Relaxed structures: Mg8In

One point defect at a time was put into Mg8In: Mg vacancy (next to 2 In and 10 Mg); N interstitial; O interstitial. The perfect cell has 27 atoms. Its lattice was held, and the atoms relaxed.

Mg8In (I4/mmm), relaxed in r2SCAN (our DFT code):
{"group": "I4/mmm", "cell": {"a": 9.5, "c": 4.49}, "sites": [["In", "2a", 0, 0, 0], ["Mg", "8h", 0.1651, 0.1651, 0.5], ["Mg", "8i", 0, 0.3313, 0]]}

Mg8In (I4/mmm), relaxed in PBEsol (our DFT code):
{"group": "I4/mmm", "cell": {"a": 9.485, "c": 4.483}, "sites": [["In", "2a", 0, 0, 0], ["Mg", "8h", 0.1652, 0.1652, 0.5], ["Mg", "8i", 0, 0.3315, 0]]}

Mg8In (I4/mmm), relaxed in SG4 (VASP):
{"group": "I4/mmm", "cell": {"a": 9.486, "c": 4.483}, "sites": [["In", "2a", 0, 0, 0], ["Mg", "8h", 0.1652, 0.1652, 0.5], ["Mg", "8i", 0, 0.3314, 0]]}

Mg8In (I4/mmm), relaxed in r2SCAN+D3(BJ) (our DFT code):
{"group": "I4/mmm", "cell": {"a": 9.421, "c": 4.452}, "sites": [["In", "2a", 0, 0, 0], ["Mg", "8h", 0.1652, 0.1652, 0.5], ["Mg", "8i", 0, 0.3315, 0]]}

A neutral Mg vacancy (next to 2 In and 10 Mg) in Mg8In (I4/mmm), 27-atom cell, relaxed in r2SCAN (our DFT code):
{"group": "Fmm2", "cell": {"a": 13.435, "b": 13.469, "c": 13.435}, "sites": [["In", "4a", 0, 0, 0.001], ["In", "8c", 0, 0.1687, 0.5015], ["Mg", "4a", 0, 0, 0.6673], ["Mg", "8c", 0, 0.1661, 0.8352], ["Mg", "8c", 0, 0.1665, 0.1644], ["Mg", "8d", 0.1568, 0, 0.4967], ["Mg", "8d", 0.1676, 0, 0.8348], ["Mg", "8d", 0.168, 0, 0.1647], ["Mg", "16e", 0.1623, 0.1653, 0.3344], ["Mg", "16e", 0.1656, 0.1669, 0.6663], ["Mg", "16e", 0.1669, 0.1662, 0.9999]]}

A neutral Mg vacancy (next to 2 In and 10 Mg) in Mg8In (I4/mmm), 27-atom cell, relaxed in PBEsol (our DFT code):
{"group": "Fmm2", "cell": {"a": 13.414, "b": 13.448, "c": 13.414}, "sites": [["In", "4a", 0, 0, 0.0007], ["In", "8c", 0, 0.1689, 0.5015], ["Mg", "4a", 0, 0, 0.6676], ["Mg", "8c", 0, 0.1658, 0.165], ["Mg", "8c", 0, 0.166, 0.835], ["Mg", "8d", 0.1564, 0, 0.4963], ["Mg", "8d", 0.1675, 0, 0.165], ["Mg", "8d", 0.1677, 0, 0.8347], ["Mg", "16e", 0.1619, 0.165, 0.3343], ["Mg", "16e", 0.1657, 0.1668, 0.6664], ["Mg", "16e", 0.1671, 0.166, 0.9998]]}

A neutral Mg vacancy (next to 2 In and 10 Mg) in Mg8In (I4/mmm), 27-atom cell, relaxed in SG4 (VASP):
{"group": "Fmm2", "cell": {"a": 13.415, "b": 13.448, "c": 13.415}, "sites": [["In", "4a", 0, 0, 0.0005], ["In", "8c", 0, 0.1691, 0.5016], ["Mg", "4a", 0, 0, 0.6674], ["Mg", "8c", 0, 0.1654, 0.1652], ["Mg", "8c", 0, 0.166, 0.835], ["Mg", "8d", 0.1562, 0, 0.4961], ["Mg", "8d", 0.1675, 0, 0.1651], ["Mg", "8d", 0.1676, 0, 0.8348], ["Mg", "16e", 0.1618, 0.1649, 0.3343], ["Mg", "16e", 0.1656, 0.1669, 0.6663], ["Mg", "16e", 0.167, 0.166, 0.9998]]}

A neutral Mg vacancy (next to 2 In and 10 Mg) in Mg8In (I4/mmm), 27-atom cell, relaxed in r2SCAN+D3(BJ) (our DFT code):
{"group": "Fmm2", "cell": {"a": 13.323, "b": 13.357, "c": 13.323}, "sites": [["In", "4a", 0, 0, 0.0009], ["In", "8c", 0, 0.1686, 0.5013], ["Mg", "4a", 0, 0, 0.6672], ["Mg", "8c", 0, 0.1661, 0.1648], ["Mg", "8c", 0, 0.1661, 0.8351], ["Mg", "8d", 0.1568, 0, 0.4965], ["Mg", "8d", 0.1676, 0, 0.8348], ["Mg", "8d", 0.1678, 0, 0.1651], ["Mg", "16e", 0.1623, 0.1651, 0.3343], ["Mg", "16e", 0.1657, 0.1669, 0.6663], ["Mg", "16e", 0.167, 0.1661, 0.9999]]}

A neutral N interstitial in Mg8In (I4/mmm), 27-atom cell, relaxed in r2SCAN (our DFT code):
{"group": "Imm2", "cell": {"a": 9.5, "b": 13.469, "c": 9.5}, "sites": [["In", "2a", 0, 0, 0.9996], ["In", "4d", 0, 0.3318, 0.9955], ["Mg", "2a", 0, 0, 0.3317], ["Mg", "2a", 0, 0, 0.6694], ["Mg", "4c", 0.1581, 0.5, 0.1702], ["Mg", "4c", 0.1609, 0.5, 0.4945], ["Mg", "4c", 0.1647, 0.5, 0.8343], ["Mg", "4d", 0, 0.3316, 0.6723], ["Mg", "4d", 0, 0.3394, 0.3307], ["Mg", "8e", 0.1613, 0.1691, 0.8356], ["Mg", "8e", 0.1655, 0.1669, 0.1651], ["Mg", "8e", 0.1684, 0.1666, 0.5006], ["N", "2b", 0, 0.5, 0.3335]]}

A neutral N interstitial in Mg8In (I4/mmm), 27-atom cell, relaxed in PBEsol (our DFT code):
{"group": "Imm2", "cell": {"a": 9.485, "b": 13.448, "c": 9.485}, "sites": [["In", "2a", 0, 0, 0.9995], ["In", "4d", 0, 0.3319, 0.9958], ["Mg", "2a", 0, 0, 0.3319], ["Mg", "2a", 0, 0, 0.669], ["Mg", "4c", 0.1586, 0.5, 0.1696], ["Mg", "4c", 0.1617, 0.5, 0.4956], ["Mg", "4c", 0.165, 0.5, 0.8342], ["Mg", "4d", 0, 0.3318, 0.6718], ["Mg", "4d", 0, 0.3387, 0.3307], ["Mg", "8e", 0.1618, 0.1689, 0.8354], ["Mg", "8e", 0.1656, 0.1668, 0.1652], ["Mg", "8e", 0.1683, 0.1666, 0.5004], ["N", "2b", 0, 0.5, 0.3342]]}

A neutral N interstitial in Mg8In (I4/mmm), 27-atom cell, relaxed in SG4 (VASP):
{"group": "Imm2", "cell": {"a": 9.486, "b": 13.448, "c": 9.486}, "sites": [["In", "2a", 0, 0, 0.9995], ["In", "4d", 0, 0.3319, 0.9959], ["Mg", "2a", 0, 0, 0.3317], ["Mg", "2a", 0, 0, 0.6691], ["Mg", "4c", 0.1584, 0.5, 0.1698], ["Mg", "4c", 0.1617, 0.5, 0.4955], ["Mg", "4c", 0.1649, 0.5, 0.8343], ["Mg", "4d", 0, 0.3318, 0.6718], ["Mg", "4d", 0, 0.3389, 0.3307], ["Mg", "8e", 0.1619, 0.1688, 0.8354], ["Mg", "8e", 0.1656, 0.1668, 0.1652], ["Mg", "8e", 0.1684, 0.1666, 0.5003], ["N", "2b", 0, 0.5, 0.3343]]}

A neutral N interstitial in Mg8In (I4/mmm), 27-atom cell, relaxed in r2SCAN+D3(BJ) (our DFT code):
{"group": "Imm2", "cell": {"a": 9.421, "b": 13.357, "c": 9.421}, "sites": [["In", "2a", 0, 0, 0.9996], ["In", "4d", 0, 0.3319, 0.9956], ["Mg", "2a", 0, 0, 0.3317], ["Mg", "2a", 0, 0, 0.6691], ["Mg", "4c", 0.1587, 0.5, 0.1697], ["Mg", "4c", 0.1616, 0.5, 0.4953], ["Mg", "4c", 0.1647, 0.5, 0.8343], ["Mg", "4d", 0, 0.3316, 0.672], ["Mg", "4d", 0, 0.3387, 0.3309], ["Mg", "8e", 0.1615, 0.169, 0.8354], ["Mg", "8e", 0.1656, 0.167, 0.1651], ["Mg", "8e", 0.1683, 0.1666, 0.5005], ["N", "2b", 0, 0.5, 0.3338]]}

A neutral O interstitial in Mg8In (I4/mmm), 27-atom cell, relaxed in r2SCAN (our DFT code):
{"group": "Imm2", "cell": {"a": 9.5, "b": 13.469, "c": 9.5}, "sites": [["In", "2b", 0, 0.5, 0.9993], ["In", "4d", 0, 0.1676, 0.998], ["Mg", "2b", 0, 0.5, 0.3321], ["Mg", "2b", 0, 0.5, 0.6703], ["Mg", "4c", 0.1608, 0, 0.169], ["Mg", "4c", 0.1633, 0, 0.4951], ["Mg", "4c", 0.1648, 0, 0.8344], ["Mg", "4d", 0, 0.1625, 0.331], ["Mg", "4d", 0, 0.1676, 0.6707], ["Mg", "8e", 0.1626, 0.3315, 0.8357], ["Mg", "8e", 0.1654, 0.3333, 0.1651], ["Mg", "8e", 0.1682, 0.3333, 0.5007], ["O", "2a", 0, 0, 0.3301]]}

A neutral O interstitial in Mg8In (I4/mmm), 27-atom cell, relaxed in PBEsol (our DFT code):
{"group": "Imm2", "cell": {"a": 9.485, "b": 13.448, "c": 9.485}, "sites": [["In", "2a", 0, 0, 0.9989], ["In", "4d", 0, 0.3325, 0.9981], ["Mg", "2a", 0, 0, 0.332], ["Mg", "2a", 0, 0, 0.6698], ["Mg", "4c", 0.1613, 0.5, 0.1685], ["Mg", "4c", 0.164, 0.5, 0.4963], ["Mg", "4c", 0.165, 0.5, 0.8342], ["Mg", "4d", 0, 0.3324, 0.6706], ["Mg", "4d", 0, 0.3369, 0.3311], ["Mg", "8e", 0.163, 0.1683, 0.8355], ["Mg", "8e", 0.1655, 0.1667, 0.1651], ["Mg", "8e", 0.1682, 0.1667, 0.5004], ["O", "2b", 0, 0.5, 0.3316]]}

A neutral O interstitial in Mg8In (I4/mmm), 27-atom cell, relaxed in SG4 (VASP):
{"group": "Imm2", "cell": {"a": 9.486, "b": 13.448, "c": 9.486}, "sites": [["In", "2a", 0, 0, 0.9989], ["In", "4d", 0, 0.3325, 0.9982], ["Mg", "2a", 0, 0, 0.3319], ["Mg", "2a", 0, 0, 0.6698], ["Mg", "4c", 0.161, 0.5, 0.1685], ["Mg", "4c", 0.164, 0.5, 0.4962], ["Mg", "4c", 0.1649, 0.5, 0.8343], ["Mg", "4d", 0, 0.3324, 0.6706], ["Mg", "4d", 0, 0.337, 0.331], ["Mg", "8e", 0.163, 0.1682, 0.8355], ["Mg", "8e", 0.1655, 0.1667, 0.165], ["Mg", "8e", 0.1683, 0.1667, 0.5004], ["O", "2b", 0, 0.5, 0.3319]]}

A neutral O interstitial in Mg8In (I4/mmm), 27-atom cell, relaxed in r2SCAN+D3(BJ) (our DFT code):
{"group": "Imm2", "cell": {"a": 9.421, "b": 13.357, "c": 9.421}, "sites": [["In", "2b", 0, 0.5, 0.9994], ["In", "4d", 0, 0.1675, 0.998], ["Mg", "2b", 0, 0.5, 0.3322], ["Mg", "2b", 0, 0.5, 0.6701], ["Mg", "4c", 0.1613, 0, 0.1685], ["Mg", "4c", 0.1638, 0, 0.4957], ["Mg", "4c", 0.1649, 0, 0.8343], ["Mg", "4d", 0, 0.163, 0.3311], ["Mg", "4d", 0, 0.1676, 0.6706], ["Mg", "8e", 0.1627, 0.3316, 0.8356], ["Mg", "8e", 0.1655, 0.3333, 0.1651], ["Mg", "8e", 0.1681, 0.3333, 0.5006], ["O", "2a", 0, 0, 0.3307]]}
